ZnN4H8Br2 (C2/m)

The starting structure is that of ZnN4H8Cl2 (C2/m), with Cl replaced by Br.

How was it computed?
The geometry is from r2SCAN (VASP, 520 eV cutoff) under symmetry constraints. Single-point runs followed with the hybrid HSE06@PBE (GPAW). Values from PBEsol (VASP) follow a separate relaxation.

Computing times, on virtual CPUs of a shared Intel Xeon server
Method | k-points | One run
r2SCAN (VASP) | 4×4×6 | not given
PBEsol (VASP) | 4×4×6 | not given
GLLB-SC (GPAW) | 4×4×6 | 4.4 min on 2 CPUs
HSE06@PBE (GPAW) | 2×2×4 | 1.9 min on 2 CPUs
One run is the wall time to compute the 15-atom cell from scratch, at fixed geometry with those k-points, plus any analysis of its bands, orbitals and charges, which differs between methods.

The formation energy's elemental references include the Br2 molecule.

Where are the atoms?
The crystal is monoclinic (C2/m). Its primitive cell in extended XYZ format, in Å:
15
Lattice="0.7312 -6.1772 -0.0201 6.2203 -0.0112 -0.0201 -0.8212 0.7311 4.0326" pbc="T T T"
H 3.903 0.298 1.877
H 0.156 -3.912 1.877
H 2.227 -5.756 2.115
H 5.975 -1.546 2.115
H 3.681 -1.019 2.847
H 1.438 -3.538 2.847
H 2.45 -4.438 1.145
H 4.692 -1.919 1.145
N 4.389 -0.396 2.45
N 0.902 -4.314 2.45
N 1.741 -5.061 1.542
N 5.229 -1.143 1.542
Zn 0 0 0
Br 4.122 -3.67 3.864
Br 2.008 -1.788 0.128

What does the calculation predict?
Property | r2SCAN | HSE06@PBE | PBEsol
Band gap (eV) | 5.02 | 5.70 | 4.23
Formation energy (eV/atom) | −0.418 | n/a | −0.452
Volume per atom (Å³) | 10.32 | n/a | 9.99
Harmonic-mean electron mass (m_e) | 0.589 | n/a | 0.572

In r2SCAN the gap is indirect. GLLB-SC in the program GPAW disagrees on the band gap, giving 7.26 eV.

What is known of its stability?
At 0 K, the machine-learned potential PET-MAD-S 1.6 finds no imaginary vibration in a supercell of 30 atoms.